Crystal record: TiMoGe (Pmmn)

The starting structure is a calculated one from the Alexandria database (agm001000015).

Method
The geometry is from PBEsol (420 eV cutoff) under symmetry constraints. Values from the machine-learned potential PET-OMAD-S follow a separate relaxation.

Computing times, on virtual CPUs of a shared Intel Xeon server
Method | k-points | One run
PBEsol | 12×10×6 | 77 s on 1 CPU
r2SCAN | 12×10×6 | 90 s on 1 CPU
HSE06 | 10×8×5 | 95 s on 4 CPUs
PET-OMAD-S | n/a | under 1 s on 1 CPU
One run is the wall time to compute the 6-atom cell from scratch, at fixed geometry with those k-points, plus any analysis of its bands, orbitals and charges, which differs between methods.

The plasma energy is the unscreened one, from the bands' slopes on the Fermi surface, which was sampled on a fine grid of its own, and not on the k-mesh. It is not the plasmon's energy, which is shifted by transitions between bands. Among metals that have been measured, Drude fits to optical data mostly come within 10% of such values for simple and noble metals. They are up to about 40% lower for transition metals and their compounds, and lower still for strongly correlated ones. The mean over directions is a root mean square. The resistivity is only the part that phonons cause in a perfect, ordered crystal, by the Boltzmann equation with harmonic phonons and no thermal expansion. In tests, half of 74 compounds measured 1.1 to 2 times r2SCAN's value, or 1.2 to 2.1 times PBEsol's, in part from their defects. A quarter measured more, carbides often several times as much, and a few about a third less than was computed. With a mean free path under about 3 nm a real metal's resistivity begins to saturate. That is left out, and may be why PBEsol puts titanium's and vanadium's about 25% high. The mean over directions is the inverse of the mean conductivity, and is near a polycrystal's value.

Properties
Property | Method and value
Formation energy (eV/atom) | PBEsol gives −0.488, PET-OMAD-S gives −0.495
Volume per atom (Å³) | PBEsol gives 15.55, PET-OMAD-S gives 15.57
Resistivity from phonons at 300 K (mean over directions), in μΩ cm | PBEsol gives 63.4
Drude plasma energy (mean over directions), in eV | PBEsol gives 3.08

It has no band gap in PBEsol, and the states at the Fermi level are mainly Ti d and Mo d. It has none in HSE06 either.

Stability
At 0 K, PBEsol finds no imaginary vibration in a supercell of 144 atoms.

Structure
The crystal is orthorhombic (Pmmn). Its primitive cell in extended XYZ format, in Å:
6
Lattice="3.2717 0 0 0 4.0853 0 0 0 6.9801" pbc="T T T"
Ti 0 0 1.047
Ti 1.636 2.043 5.933
Ge 0 0 5.452
Ge 1.636 2.043 1.528
Mo 0 2.043 3.582
Mo 1.636 0 3.398